Relaxed structures: Sn2SiGeO8

The Ge and Sn atoms of Sn2SiGeO8 were arranged in different patterns on the sites that they share. All patterns used one cell of 24 atoms with 6 of these sites, and the atoms and the lattice relaxed.

Sn2SiGeO8 (Pmmn), relaxed in PBEsol (VASP):
{"group": "Pmmn", "origin": 2, "cell": {"a": 6.424, "b": 6.462, "c": 6.012}, "sites": [["Ge", "2a", 0.25, 0.25, 0.0045], ["O", "4e", 0.25, 0.0502, 0.7683], ["O", "4e", 0.25, 0.0581, 0.2356], ["O", "4f", 0.0567, 0.75, 0.9733], ["O", "4f", 0.0687, 0.75, 0.5323], ["Si", "2b", 0.25, 0.75, 0.7592], ["Sn", "2a", 0.25, 0.25, 0.5022], ["Sn", "2b", 0.25, 0.75, 0.2467]]}

Sn2SiGeO8 (Pmmm), unstable to distortion according to a learned potential, relaxed in r2SCAN (VASP):
{"group": "Pmmm", "cell": {"a": 5.993, "b": 6.404, "c": 6.489}, "sites": [["Ge", "2i", 0.2527, 0, 0], ["O", "2q", 0, 0, 0.1905], ["O", "2r", 0, 0.5, 0.3], ["O", "2s", 0.5, 0, 0.1866], ["O", "2t", 0.5, 0.5, 0.2885], ["O", "4y", 0.2777, 0.307, 0], ["O", "4z", 0.219, 0.1825, 0.5], ["Si", "1c", 0, 0, 0.5], ["Si", "1f", 0.5, 0.5, 0], ["Sn", "1d", 0.5, 0, 0.5], ["Sn", "1e", 0, 0.5, 0], ["Sn", "2l", 0.2499, 0.5, 0.5]]}

Sn2SiGeO8 (Pmmm), unstable to distortion according to a learned potential, relaxed in PBEsol (VASP):
{"group": "Pmmm", "cell": {"a": 6.01, "b": 6.42, "c": 6.499}, "sites": [["Ge", "2i", 0.2523, 0, 0], ["O", "2q", 0, 0, 0.1908], ["O", "2r", 0, 0.5, 0.3004], ["O", "2s", 0.5, 0, 0.1863], ["O", "2t", 0.5, 0.5, 0.2887], ["O", "4y", 0.2778, 0.3074, 0], ["O", "4z", 0.2192, 0.1824, 0.5], ["Si", "1c", 0, 0, 0.5], ["Si", "1f", 0.5, 0.5, 0], ["Sn", "1d", 0.5, 0, 0.5], ["Sn", "1e", 0, 0.5, 0], ["Sn", "2l", 0.2502, 0.5, 0.5]]}
